Relaxed structures: YZnPO

In YZnPO, every P atom was replaced by As or Sb. Each began in the structure of YZnPO, and the atoms and the lattice relaxed within its symmetry.

YZnPO (R-3m), relaxed in rMS-RPBEl (VASP):
{"group": "R-3m", "cell": {"a": 3.9, "c": 30.447}, "sites": [["O", "6c", 0, 0, 0.1945], ["P", "6c", 0, 0, 0.3879], ["Y", "6c", 0, 0, 0.1203], ["Zn", "6c", 0, 0, 0.3041]]}

YZnPO (R-3m), relaxed in r2SCAN0 (VASP):
{"group": "R-3m", "cell": {"a": 3.866, "c": 30.25}, "sites": [["O", "6c", 0, 0, 0.1945], ["P", "6c", 0, 0, 0.3879], ["Y", "6c", 0, 0, 0.1204], ["Zn", "6c", 0, 0, 0.3036]]}

YZnAsO (R-3m), relaxed in r2SCAN0 (VASP):
{"group": "R-3m", "cell": {"a": 3.939, "c": 30.838}, "sites": [["As", "6c", 0, 0, 0.3894], ["O", "6c", 0, 0, 0.1938], ["Y", "6c", 0, 0, 0.122], ["Zn", "6c", 0, 0, 0.3043]]}

YZnSbO (R-3m), relaxed in r2SCAN (VASP):
{"group": "R-3m", "cell": {"a": 4.109, "c": 32.622}, "sites": [["O", "6c", 0, 0, 0.1923], ["Sb", "6c", 0, 0, 0.3917], ["Y", "6c", 0, 0, 0.1255], ["Zn", "6c", 0, 0, 0.3073]]}

YZnSbO (R-3m), relaxed in rMS-RPBEl (VASP):
{"group": "R-3m", "cell": {"a": 4.126, "c": 32.803}, "sites": [["O", "6c", 0, 0, 0.1922], ["Sb", "6c", 0, 0, 0.3915], ["Y", "6c", 0, 0, 0.1256], ["Zn", "6c", 0, 0, 0.307]]}

YZnAsO (R-3m), held on the lattice of YZnPO, relaxed in PBEsol (Quantum ESPRESSO):
{"group": "R-3m", "cell": {"a": 3.846, "c": 29.966}, "sites": [["As", "6c", 0, 0, 0.3905], ["O", "6c", 0, 0, 0.1946], ["Y", "6c", 0, 0, 0.1212], ["Zn", "6c", 0, 0, 0.3059]]}

YZnAsO (R-3m), held on the lattice of YZnPO, relaxed in r2SCAN (VASP):
{"group": "R-3m", "cell": {"a": 3.875, "c": 30.297}, "sites": [["As", "6c", 0, 0, 0.3898], ["O", "6c", 0, 0, 0.1944], ["Y", "6c", 0, 0, 0.1212], ["Zn", "6c", 0, 0, 0.3054]]}
